Co9Zn7Sb2As6 (Fm-3m)

The starting structure is that of Ru9Zn7Sb8 (Fm-3m), with Ru replaced by Co, and the Sb on one of its sites replaced by As.

VASP relaxed the atoms and the lattice in PBE, with PBE PAW potentials (Co, Zn, As, Sb), a 520 eV cutoff, Gaussian smearing of 0.1 eV and 4×4×4 k-points along the computed cell's own vectors. The spins are collinear and spin–orbit coupling is left out, so no moment has an orbital part. An atom's moment is the part within a sphere round it, so the atoms' moments needn't add up to the cell's. In a test, such moments on V to Ni lay typically 0.2 to 0.4 μB from measured ordered moments.

Computing times, on virtual CPUs of a shared Intel Xeon server
Method | k-points | Work | Runs | Total CPU time
PBE (VASP) | 4×4×4 | 1 cell of 24 atoms, relaxed | 2 | 70 min
A total includes any relaxation, mostly from another method's geometry, and further runs for band edges, spin states, other properties or references, whose cells and meshes can differ.

The PBE formation energy is against the pure elements, each relaxed by the same method, and has no fitted corrections. In a test on known compounds, such values lay typically 0.05 eV per atom from measured enthalpies, and over 0.18 in one case of ten. It doesn't show whether the crystal is stable against other compounds.

The crystal is cubic (Fm-3m). Its 24-atom cell in extended XYZ format, in Å:
24
Lattice="0 5.6762 5.6762 5.6762 0 5.6762 5.6762 5.6762 0" pbc="T T T"
Co 1.366 1.366 1.366
Co 4.311 4.311 1.366
Co 1.366 4.311 4.311
Co 4.311 1.366 4.311
Co 9.987 9.987 9.987
Co 7.042 7.042 9.987
Co 7.042 9.987 7.042
Co 9.987 7.042 7.042
Co 5.676 5.676 5.676
Zn 0 2.838 2.838
Zn 5.676 2.838 2.838
Zn 2.838 0 2.838
Zn 2.838 2.838 0
Zn 2.838 5.676 2.838
Zn 2.838 2.838 5.676
Zn 0 0 0
As 2.93 5.676 5.676
As 8.423 5.676 5.676
As 5.676 2.93 5.676
As 5.676 5.676 2.93
As 5.676 8.423 5.676
As 5.676 5.676 8.423
Sb 2.838 2.838 2.838
Sb 8.514 8.514 8.514

Spin moments in μB, in the same order of atoms:
PBE: 0.03 0.03 0.03 0.03 0.03 0.03 0.03 0.03 1.75 0.00 0.00 0.00 0.00 0.00 0.00 0.01 0.01 0.01 0.01 0.01 0.01 0.01 0.00 0.00

Net spin moment of the 24-atom cell: PBE gives 2.03 μB
Formation energy: PBE gives −0.129 eV/atom
Volume: PBE gives 15.24 Å³ per atom

In PBE the state given has parallel spins, and no gap or one of under 0.1 eV. Its spins started with sizes of 2.5 μB on Co. The crystal was relaxed from a start with parallel spins. No other order was tried, so the true one is left open. The relaxation kept the symmetry of the atoms and their starting spins. Any distortions of under 0.02 Å were then averaged out.